Relaxed structures: AuCuSb2

Films of AuCuSb2 with (10-10) faces were cut to different thicknesses. Each has the bulk's composition, and bare surfaces. The in-plane lattice was held at the bulk's, and all atoms relaxed.

The (10-10) surface of AuCuSb2 (P-3m1), 14.8 Å film, relaxed in PBEsol (VASP):
16
Lattice="4.2941 0 0 0 5.2467 0 0 0 26.607" pbc="T T F"
Sb 0 4 6.628
Au 2.147 2.525 7.666
Cu 2.147 5.113 7.87
Sb 0 1.124 8.721
Sb 2.147 4.06 10.35
Au 0 2.582 11.379
Cu 0 5.213 11.474
Sb 2.147 1.159 12.563
Sb 0 4.088 14.043
Cu 2.147 0.034 15.133
Au 2.147 2.664 15.228
Sb 0 1.186 16.257
Sb 2.147 4.123 17.886
Cu 0 0.134 18.737
Au 0 2.721 18.94
Sb 2.147 1.247 19.979
